Relaxed structures: ZrNCl

Sheets with different numbers of (0001) layers were taken from layered ZrNCl, stacked as in the bulk. Each sheet stands free in vacuum, and its atoms and in-plane lattice relaxed.

ZrNCl (R-3m), relaxed in r2SCAN+D3(BJ) (VASP):
{"group": "R-3m", "cell": {"a": 3.604, "c": 27.557}, "sites": [["Cl", "6c", 0, 0, 0.3872], ["N", "6c", 0, 0, 0.1977], ["Zr", "6c", 0, 0, 0.1191]]}

ZrNCl (R-3m), relaxed in rev-vdW-DF2 (Quantum ESPRESSO):
{"group": "R-3m", "cell": {"a": 3.61, "c": 27.703}, "sites": [["Cl", "6c", 0, 0, 0.3876], ["N", "6c", 0, 0, 0.1977], ["Zr", "6c", 0, 0, 0.1193]]}

ZrNCl (R-3m), relaxed in vdW-DF-cx (VASP):
{"group": "R-3m", "cell": {"a": 3.597, "c": 27.854}, "sites": [["Cl", "6c", 0, 0, 0.3886], ["N", "6c", 0, 0, 0.1974], ["Zr", "6c", 0, 0, 0.1197]]}

ZrNCl (R-3m), relaxed in r2SCAN+rVV10 (VASP):
{"group": "R-3m", "cell": {"a": 3.607, "c": 27.636}, "sites": [["Cl", "6c", 0, 0, 0.3874], ["N", "6c", 0, 0, 0.1977], ["Zr", "6c", 0, 0, 0.1192]]}

A sheet of ZrNCl (R-3m), 1 layer, relaxed in r2SCAN+D3(BJ) (VASP):
6
Lattice="3.6036 0 0 -1.8018 3.1208 0 0 0 19.2293" pbc="T T F"
Cl 0 2.081 6.498
Zr 0 0 8.302
N 1.802 1.04 8.758
N 0 0 10.472
Zr 1.802 1.04 10.927
Cl 0 2.081 12.731

A sheet of ZrNCl (R-3m), 1 layer, relaxed in rev-vdW-DF2 (Quantum ESPRESSO):
6
Lattice="3.6082 0 0 -1.8041 3.1248 0 0 0 19.2293" pbc="T T F"
Cl 0 2.083 6.497
Zr 0 0 8.302
N 1.804 1.042 8.755
N 0 0 10.474
Zr 1.804 1.042 10.927
Cl 0 2.083 12.733

A sheet of ZrNCl (R-3m), 1 layer, relaxed in vdW-DF-cx (VASP):
6
Lattice="3.5954 0 0 -1.7977 3.1137 0 0 0 19.2293" pbc="T T F"
Cl 0 2.076 6.506
Zr 0 0 8.304
N 1.798 1.038 8.757
N 0 0 10.472
Zr 1.798 1.038 10.926
Cl 0 2.076 12.723

A sheet of ZrNCl (R-3m), 1 layer, relaxed in r2SCAN+rVV10 (VASP):
6
Lattice="3.6055 0 0 -1.8028 3.1225 0 0 0 19.2293" pbc="T T F"
Cl 0 2.082 6.498
Zr 0 0 8.302
N 1.803 1.041 8.757
N 0 0 10.472
Zr 1.803 1.041 10.928
Cl 0 2.082 12.731

A sheet of ZrNCl (R-3m), 2 layers, relaxed in r2SCAN+D3(BJ) (VASP):
12
Lattice="3.6035 0 0 -1.8018 3.1207 0 0 0 28.4445" pbc="T T F"
Cl 0 2.08 6.496
Zr 0 0 8.3
N 1.802 1.04 8.755
N 0 0 10.469
Zr 1.802 1.04 10.924
Cl 0 2.08 12.722
Cl 0 0 15.722
Zr 1.802 1.04 17.521
N 0 2.08 17.976
N 1.802 1.04 19.69
Zr 0 2.08 20.145
Cl 0 0 21.948

A sheet of ZrNCl (R-3m), 2 layers, relaxed in rev-vdW-DF2 (Quantum ESPRESSO):
12
Lattice="3.6094 0 0 -1.8047 3.1259 0 0 0 28.4445" pbc="T T F"
Cl 0 2.084 6.495
Zr 0 0 8.299
N 1.805 1.042 8.752
N 0 0 10.471
Zr 1.805 1.042 10.923
Cl 0 2.084 12.726
Cl 0 0 15.719
Zr 1.805 1.042 17.521
N 0 2.084 17.974
N 1.805 1.042 19.692
Zr 0 2.084 20.145
Cl 0 0 21.95

A sheet of ZrNCl (R-3m), 2 layers, relaxed in vdW-DF-cx (VASP):
12
Lattice="3.5964 0 0 -1.7982 3.1146 0 0 0 28.4445" pbc="T T F"
Cl 0 2.076 6.484
Zr 0 0 8.28
N 1.798 1.038 8.733
N 0 0 10.447
Zr 1.798 1.038 10.9
Cl 0 2.076 12.694
Cl 0 0 15.751
Zr 1.798 1.038 17.545
N 0 2.076 17.997
N 1.798 1.038 19.712
Zr 0 2.076 20.164
Cl 0 0 21.961

A sheet of ZrNCl (R-3m), 2 layers, relaxed in r2SCAN+rVV10 (VASP):
12
Lattice="3.6061 0 0 -1.803 3.1229 0 0 0 28.4445" pbc="T T F"
Cl 0 2.082 6.491
Zr 0 0 8.294
N 1.803 1.041 8.749
N 0 0 10.464
Zr 1.803 1.041 10.919
Cl 0 2.082 12.72
Cl 0 0 15.725
Zr 1.803 1.041 17.525
N 0 2.082 17.98
N 1.803 1.041 19.695
Zr 0 2.082 20.15
Cl 0 0 21.954
